Trigonal Zr3Mo3Si2 from first principles

The starting structure is that of Nb3Ge (Pm-3n), with Ge replaced by Si and Nb replaced by equal parts of Zr and Mo in one ordered arrangement.

VASP relaxed the cell in PBEsol, with PBE PAW potentials (Si, Zr_sv, Mo_sv), a 450 eV cutoff, Gaussian smearing of 0.1 eV. A copy was also relaxed with the machine-learned potential PET-OMAD-S.

Computing times, on virtual CPUs of a shared server
Method | k-points | One run
PBEsol (VASP) | 8×8×8 | 3.2 min on 2 CPUs
revTPSS (VASP) | 8×8×8 | 14 min on 4 CPUs
PET-OMAD-S | n/a | under 1 s on 1 CPU
One run is the wall time to compute the 8-atom cell from scratch, at fixed geometry with those k-points, plus any analysis of its bands, orbitals and charges, which differs between methods.

The density of states is a broadened average over interpolated bands, and can be 20% or more from the value at the Fermi level itself.

data_Zr3Mo3Si2
_symmetry_space_group_name_H-M 'R32'
_symmetry_Int_Tables_number 155
_cell_length_a 7.245
_cell_length_b 7.245
_cell_length_c 8.77
_cell_angle_alpha 90
_cell_angle_beta 90
_cell_angle_gamma 120
loop_
_atom_site_label
_atom_site_fract_x
_atom_site_fract_y
_atom_site_fract_z
Si1 0 0 0.2423
Zr1 0 0.255 0.5
Mo1 0 0.7542 0

At 0 K, PET-OMAD-S finds no imaginary vibration in a supercell of 64 atoms.

Property | PBEsol | PET-OMAD-S
Formation energy (eV/atom) | −0.337 | −0.358
Volume per atom (Å³) | 16.61 | 16.55
Bulk modulus (GPa) | n/a | 164
Density of states at E_F (states/eV per atom) | 1.07 | n/a

It has no band gap in PBEsol, and the states at the Fermi level are mainly Mo d and Zr d.